Relaxed structures: Co2PtPd

In Co2PtPd, every Co atom was replaced by Mn, Fe or Ni. Each began in the structure of Co2PtPd, and the atoms and the lattice relaxed within its symmetry.

Mn2PtPd (Pmmm), spin-polarized, not the ground state, relaxed in PBE (VASP):
{"group": "Pmmm", "cell": {"a": 2.968, "b": 3.438, "c": 5.94}, "sites": [["Mn", "2q", 0, 0, 0.2512], ["Pd", "1f", 0.5, 0.5, 0], ["Pt", "1h", 0.5, 0.5, 0.5]]}

Fe2PtPd (Pmmm), spin-polarized, relaxed in PBE (VASP):
{"group": "Pmmm", "cell": {"a": 2.717, "b": 3.764, "c": 5.445}, "sites": [["Fe", "2q", 0, 0, 0.2526], ["Pd", "1f", 0.5, 0.5, 0], ["Pt", "1h", 0.5, 0.5, 0.5]]}
